Relaxed structures: ZrTe2

Films of ZrTe2 were cut with (001), (010), (100) or (110) faces. Each has the bulk's composition, and bare surfaces. The in-plane lattice was held at the bulk's, and all atoms relaxed.

The (001) surface of ZrTe2 (C2/m), 14.5 Å film, relaxed in PBEsol:
12
Lattice="3.8606 0 0 -1.9303 5.5211 0 0 0 25.8548" pbc="T T F"
Te 1.93 1.226 6.379
Zr 1.93 4.804 7.2
Te 0 3.615 8.933
Te 0 0.683 9.698
Zr 0 5.098 11.518
Te 1.93 2.775 12.126
Te 0 0.212 13.729
Zr 0 3.41 14.337
Te 1.93 2.304 16.157
Te 0 4.894 16.922
Zr 1.93 3.704 18.654
Te 0 1.761 19.476

The (001) surface of ZrTe2 (C2/m), 14.5 Å film, relaxed in r2SCAN:
12
Lattice="3.9146 0 0 -1.9573 5.7357 0 0 0 25.8548" pbc="T T F"
Te 1.957 1.049 6.075
Zr 1.957 5.169 7.303
Te 0 3.731 8.816
Te 0 0.763 9.794
Zr 0 5.235 11.47
Te 1.957 2.924 12.166
Te 0 0.179 13.689
Zr 0 3.604 14.385
Te 1.957 2.34 16.061
Te 0 5.108 17.038
Zr 1.957 3.67 18.552
Te 0 2.054 19.779

The (010) surface of ZrTe2 (C2/m), 11.6 Å film, relaxed in PBEsol:
36
Lattice="9.9153 -0.0003 0 -2.3554 8.0488 0 0 0 22.6517" pbc="T T F"
Te 6.32 1.169 6.199
Te 1.24 6.879 6.199
Te 0.476 1.771 6.552
Te 7.084 6.278 6.552
Zr 5.573 3.771 6.889
Zr 1.987 4.278 6.889
Zr 8.278 0.358 8.326
Zr -0.718 7.691 8.326
Te 3.469 2.36 8.467
Te 4.091 5.689 8.467
Te 7.553 3.163 8.656
Te 0.007 4.886 8.656
Te 6.229 0.854 10.293
Te 0.441 1.602 10.315
Te 7.119 6.446 10.315
Te 1.331 7.195 10.293
Zr 5.368 3.709 10.399
Zr 2.192 4.339 10.399
Zr 8.327 0.315 12.253
Te 3.339 2.422 12.337
Te 4.221 5.627 12.337
Zr -0.767 7.734 12.253
Te 7.466 3.17 12.358
Te 0.094 4.878 12.358
Te 6.143 0.861 13.996
Te 1.417 7.187 13.996
Te 0.311 1.665 14.185
Te 7.249 6.384 14.185
Zr 5.417 3.666 14.325
Zr 2.143 4.382 14.325
Zr 8.122 0.253 15.763
Zr -0.562 7.795 15.763
Te 3.304 2.254 16.1
Te 4.256 5.795 16.1
Te 7.375 2.855 16.453
Te 0.185 5.194 16.453

The (010) surface of ZrTe2 (C2/m), 11.6 Å film, relaxed in r2SCAN:
36
Lattice="10.0932 0.1551 0 -2.2715 8.2362 0 0 0 22.6517" pbc="T T F"
Te 6.535 1.428 6.041
Te 1.286 6.964 6.041
Te 0.571 1.814 6.47
Te 7.251 6.578 6.47
Zr 5.786 4.004 6.86
Zr 2.035 4.387 6.86
Zr 8.431 0.576 8.208
Zr -0.609 7.816 8.208
Te 3.637 2.524 8.422
Te 4.185 5.867 8.422
Te 7.752 3.403 8.669
Te 0.07 4.988 8.669
Te 6.394 0.971 10.227
Te 1.428 7.421 10.227
Te 0.485 1.6 10.276
Te 7.337 6.791 10.276
Zr 5.511 3.877 10.395
Zr 2.311 4.514 10.395
Zr 8.493 0.474 12.257
Zr -0.671 7.918 12.257
Te 3.426 2.595 12.375
Te 7.61 3.38 12.425
Te 0.212 5.011 12.425
Te 4.395 5.796 12.375
Te 6.253 0.948 13.982
Te 1.569 7.444 13.982
Te 0.274 1.671 14.23
Te 7.548 6.72 14.23
Zr 5.573 3.775 14.443
Zr 2.249 4.616 14.443
Zr 8.218 0.347 15.792
Zr -0.396 8.044 15.792
Te 3.34 2.382 16.182
Te 4.482 6.009 16.182
Te 7.469 2.923 16.611
Te 0.353 5.468 16.611

The (100) surface of ZrTe2 (C2/m), 9.5 Å film, relaxed in PBEsol:
12
Lattice="8.3864 0 0 0 3.8606 0 0 0 20.7751" pbc="T T F"
Te 1.318 1.93 6.562
Te 4.683 0 6.888
Zr 7.74 0 7.444
Zr 3.529 1.93 8.837
Te 6.457 1.93 9.022
Te 1.358 0 9.649
Te 4.244 0 11.126
Te 7.531 1.93 11.753
Zr 2.073 1.93 11.938
Zr 6.248 0 13.331
Te 0.919 0 13.887
Te 4.284 1.93 14.213

The (100) surface of ZrTe2 (C2/m), 9.5 Å film, relaxed in r2SCAN:
12
Lattice="8.5427 0 0 0 3.9146 0 0 0 20.7751" pbc="T T F"
Te 1.101 1.957 6.363
Te 4.702 0 6.85
Zr 7.81 0 7.391
Zr 3.63 1.957 8.823
Te 6.572 1.957 9.022
Te 1.422 0 9.575
Te 4.284 0 11.2
Te 7.677 1.957 11.753
Zr 2.076 1.957 11.953
Zr 6.439 0 13.384
Te 1.004 0 13.925
Te 4.606 1.957 14.412

The (110) surface of ZrTe2 (C2/m), 10.7 Å film, relaxed in PBEsol:
18
Lattice="5.8488 0 0 -1.8331 7.3624 0 0 0 23.0779" pbc="T T F"
Te 0.28 0.901 6.445
Te -0.735 4.522 7.443
Zr 3.903 2.006 7.657
Te 2.112 4.166 8.254
Zr 3.631 6.696 8.772
Te 2.586 0.113 9.425
Te 5.349 1.949 10.154
Zr 2.522 2.707 10.961
Te 3.891 5.282 11.169
Te 0.878 4.86 11.909
Zr 4.079 0.073 12.116
Te 1.252 0.831 12.924
Te 4.016 2.667 13.653
Zr 1.137 3.447 14.306
Te 2.656 5.976 14.824
Zr 2.698 0.774 15.42
Te -0.346 5.621 15.635
Te 0.472 1.879 16.633
